Relaxed structures: La2ScPt4Al3

One point defect at a time was put into La2ScPt4Al3: Pt vacancy (site 1 of 3); Sc-on-Pt antisite (site 1 of 3); Pt vacancy (site 3 of 3). The perfect cell has 30 atoms. Its lattice was held, and the atoms relaxed.

La2ScPt4Al3 (P-4m2), relaxed in r2SCAN:
{"group": "P-4m2", "cell": {"a": 4.342, "c": 10.733}, "sites": [["Al", "1b", 0.5, 0.5, 0], ["Al", "2g", 0, 0.5, 0.618], ["La", "2g", 0, 0.5, 0.2617], ["Pt", "1c", 0.5, 0.5, 0.5], ["Pt", "1d", 0, 0, 0.5], ["Pt", "2g", 0, 0.5, 0.8546], ["Sc", "1a", 0, 0, 0]]}

La2ScPt4Al3 (P-4m2), relaxed in PBEsol:
{"group": "P-4m2", "cell": {"a": 4.3, "c": 10.694}, "sites": [["Al", "1b", 0.5, 0.5, 0], ["Al", "2g", 0, 0.5, 0.6199], ["La", "2g", 0, 0.5, 0.2612], ["Pt", "1c", 0.5, 0.5, 0.5], ["Pt", "1d", 0, 0, 0.5], ["Pt", "2g", 0, 0.5, 0.8548], ["Sc", "1a", 0, 0, 0]]}

A neutral Pt vacancy (site 1 of 3) in La2ScPt4Al3 (P-4m2), 30-atom cell, relaxed in r2SCAN:
{"group": "C222", "cell": {"a": 6.141, "b": 18.423, "c": 10.733}, "sites": [["Al", "2b", 0, 0.5, 0], ["Al", "4g", 0, 0.1659, 0], ["Al", "4k", 0.25, 0.25, 0.6224], ["Al", "8l", 0.233, 0.4183, 0.3943], ["La", "4k", 0.25, 0.25, 0.2601], ["La", "8l", 0.2396, 0.0844, 0.7349], ["Pt", "2d", 0, 0, 0.5], ["Pt", "4h", 0, 0.1655, 0.5], ["Pt", "4h", 0, 0.3279, 0.5], ["Pt", "4k", 0.25, 0.25, 0.8579], ["Pt", "8l", 0.2462, 0.4183, 0.1524], ["Sc", "2a", 0, 0, 0], ["Sc", "4g", 0, 0.3355, 0]]}

A neutral Pt vacancy (site 1 of 3) in La2ScPt4Al3 (P-4m2), 30-atom cell, relaxed in PBEsol:
{"group": "C222", "cell": {"a": 6.081, "b": 18.242, "c": 10.694}, "sites": [["Al", "2b", 0, 0.5, 0], ["Al", "4g", 0, 0.166, 0], ["Al", "4k", 0.25, 0.25, 0.6241], ["Al", "8l", 0.2216, 0.4209, 0.3958], ["La", "4k", 0.25, 0.25, 0.2615], ["La", "8l", 0.234, 0.0848, 0.7361], ["Pt", "2d", 0, 0, 0.5], ["Pt", "4h", 0, 0.1632, 0.5], ["Pt", "4h", 0, 0.326, 0.5], ["Pt", "4k", 0.25, 0.25, 0.8579], ["Pt", "8l", 0.2458, 0.4185, 0.1533], ["Sc", "2a", 0, 0, 0], ["Sc", "4g", 0, 0.3353, 0]]}

A neutral Sc-on-Pt antisite (site 1 of 3) in La2ScPt4Al3 (P-4m2), 30-atom cell, relaxed in r2SCAN:
{"group": "C222", "cell": {"a": 6.141, "b": 18.423, "c": 10.733}, "sites": [["Al", "2b", 0, 0.5, 0], ["Al", "4g", 0, 0.1671, 0], ["Al", "4k", 0.25, 0.25, 0.6115], ["Al", "8l", 0.2218, 0.0862, 0.3675], ["La", "4k", 0.25, 0.25, 0.2672], ["La", "8l", 0.2418, 0.4135, 0.7475], ["Pt", "2d", 0, 0, 0.5], ["Pt", "4h", 0, 0.1668, 0.5], ["Pt", "4h", 0, 0.3437, 0.5], ["Pt", "4k", 0.25, 0.25, 0.8522], ["Pt", "8l", 0.2491, 0.0845, 0.1378], ["Sc", "2a", 0, 0, 0], ["Sc", "2c", 0, 0.5, 0.5], ["Sc", "4g", 0, 0.3303, 0]]}

A neutral Sc-on-Pt antisite (site 1 of 3) in La2ScPt4Al3 (P-4m2), 30-atom cell, relaxed in PBEsol:
{"group": "C222", "cell": {"a": 6.081, "b": 18.242, "c": 10.694}, "sites": [["Al", "2b", 0, 0.5, 0], ["Al", "4g", 0, 0.1674, 0], ["Al", "4k", 0.25, 0.25, 0.6125], ["Al", "8l", 0.2227, 0.0858, 0.3661], ["La", "4k", 0.25, 0.25, 0.2677], ["La", "8l", 0.2415, 0.4135, 0.7483], ["Pt", "2d", 0, 0, 0.5], ["Pt", "4h", 0, 0.1661, 0.5], ["Pt", "4h", 0, 0.3435, 0.5], ["Pt", "4k", 0.25, 0.25, 0.8513], ["Pt", "8l", 0.2496, 0.0846, 0.1375], ["Sc", "2a", 0, 0, 0], ["Sc", "2c", 0, 0.5, 0.5], ["Sc", "4g", 0, 0.3301, 0]]}

A neutral Pt vacancy (site 3 of 3) in La2ScPt4Al3 (P-4m2), 30-atom cell, relaxed in r2SCAN:
29
Lattice="-4.3424 4.3424 0 -8.6847 -4.3424 0 0 0 10.7327" pbc="T T T"
Al -6.403 -2.176 0.108
Al -2.282 2.176 0.108
Pt -10.856 0 1.508
Pt -6.523 0.014 1.538
Pt -2.162 -0.014 1.538
La -8.685 -2.171 2.823
La -8.631 2.162 2.84
La -4.396 2.181 2.84
Al -10.856 0 4.063
Al -6.5 -0.033 4.095
Al -2.185 0.033 4.095
Pt -8.68 0.016 5.347
Pt -4.347 4.326 5.347
Pt -6.517 -2.194 5.374
Pt -10.853 -2.149 5.374
Pt -4.342 0 5.382
Pt -6.514 2.171 5.376
Al -8.685 -2.171 6.581
Al -4.362 -2.174 6.651
Al -4.323 2.174 6.651
La -10.856 0 7.9
La -6.49 0.042 7.898
La -2.195 -0.042 7.898
Pt -8.737 2.124 9.183
Pt -4.29 2.219 9.183
Sc -8.706 -4.306 10.72
Sc -8.663 -0.036 10.72
Sc -4.342 0 10.716
Al -6.514 2.171 10.688

A neutral Pt vacancy (site 3 of 3) in La2ScPt4Al3 (P-4m2), 30-atom cell, relaxed in PBEsol:
29
Lattice="-4.3 4.3 0 -8.5995 -4.2994 0 0 0 10.6943" pbc="T T T"
Al -6.345 -2.156 0.091
Al -2.254 2.157 0.091
Pt -10.75 0.001 1.502
Pt -6.467 0.016 1.529
Pt -2.133 -0.015 1.529
La -8.6 -2.149 2.8
La -8.55 2.129 2.824
La -4.35 2.172 2.824
Al -10.75 0.001 4.04
Al -6.437 -0.039 4.061
Al -2.163 0.039 4.061
Pt -8.604 -4.284 5.343
Pt -8.596 -0.015 5.343
Pt -6.45 2.15 5.344
Pt -6.482 -2.172 5.374
Pt -10.717 -2.127 5.374
Pt -4.3 0 5.36
Al -8.626 2.133 6.624
Al -4.274 2.167 6.624
Al -8.6 -2.149 6.697
La -2.193 -0.054 7.865
La -10.75 0.001 7.881
La -6.407 0.055 7.865
Pt -8.64 2.108 9.142
Pt -4.259 2.193 9.142
Sc -8.621 -4.234 10.646
Sc -8.578 -0.065 10.646
Sc -4.3 0 10.685
Al -6.45 2.15 10.656
